Relaxed structures: GdCuO3

In GdCuO3, every Gd atom was replaced by Sc, Y, Dy or Er. Each began in the structure of GdCuO3, and the atoms and the lattice relaxed within its symmetry.

GdCuO3 (R-3c), spin-polarized, relaxed in PBEsol+U (VASP):
{"group": "R-3c", "cell": {"a": 5.45, "c": 12.528}, "sites": [["Cu", "6b", 0, 0, 0], ["Gd", "6a", 0, 0, 0.25], ["O", "18e", 0, 0.4197, 0.25]]}

GdCuO3 (R-3c), spin-polarized, relaxed in r2SCAN (VASP):
{"group": "R-3c", "cell": {"a": 5.45, "c": 12.65}, "sites": [["Cu", "6b", 0, 0, 0], ["Gd", "6a", 0, 0, 0.25], ["O", "18e", 0, 0.4206, 0.25]]}

ScCuO3 (R-3c), unstable to distortion according to a learned potential, relaxed in PBEsol+U (VASP):
{"group": "R-3c", "cell": {"a": 5.283, "c": 12.201}, "sites": [["Cu", "6b", 0, 0, 0], ["O", "18e", 0, 0.386, 0.25], ["Sc", "6a", 0, 0, 0.25]]}

ScCuO3 (R-3c), unstable to distortion according to a learned potential, relaxed in r2SCAN (VASP):
{"group": "R-3c", "cell": {"a": 5.285, "c": 12.327}, "sites": [["Cu", "6b", 0, 0, 0], ["O", "18e", 0, 0.3876, 0.25], ["Sc", "6a", 0, 0, 0.25]]}

YCuO3 (R-3c), unstable to distortion according to a learned potential, relaxed in PBEsol (our DFT code):
{"group": "R-3c", "cell": {"a": 5.415, "c": 12.396}, "sites": [["Cu", "6b", 0, 0, 0], ["O", "18e", 0, 0.4121, 0.25], ["Y", "6a", 0, 0, 0.25]]}

YCuO3 (R-3c), unstable to distortion according to a learned potential, relaxed in PBEsol+U (VASP):
{"group": "R-3c", "cell": {"a": 5.422, "c": 12.387}, "sites": [["Cu", "6b", 0, 0, 0], ["O", "18e", 0, 0.4115, 0.25], ["Y", "6a", 0, 0, 0.25]]}

ErCuO3 (R-3c), spin-polarized, not the ground state, unstable to distortion according to a learned potential, relaxed in r2SCAN (VASP):
{"group": "R-3c", "cell": {"a": 5.413, "c": 12.453}, "sites": [["Cu", "6b", 0, 0, 0], ["Er", "6a", 0, 0, 0.25], ["O", "18e", 0, 0.4114, 0.25]]}

ScCuO3 (R-3c), held on the lattice of GdCuO3, relaxed in PBEsol (our DFT code):
{"group": "R-3c", "cell": {"a": 5.435, "c": 12.524}, "sites": [["Cu", "6b", 0, 0, 0], ["O", "18e", 0, 0.3806, 0.25], ["Sc", "6a", 0, 0, 0.25]]}

ScCuO3 (R-3c), held on the lattice of GdCuO3, relaxed in PBEsol+U (VASP):
{"group": "R-3c", "cell": {"a": 5.451, "c": 12.529}, "sites": [["Cu", "6b", 0, 0, 0], ["O", "18e", 0, 0.3806, 0.25], ["Sc", "6a", 0, 0, 0.25]]}

ScCuO3 (R-3c), held on the lattice of GdCuO3, relaxed in r2SCAN (VASP):
{"group": "R-3c", "cell": {"a": 5.451, "c": 12.65}, "sites": [["Cu", "6b", 0, 0, 0], ["O", "18e", 0, 0.3823, 0.25], ["Sc", "6a", 0, 0, 0.25]]}
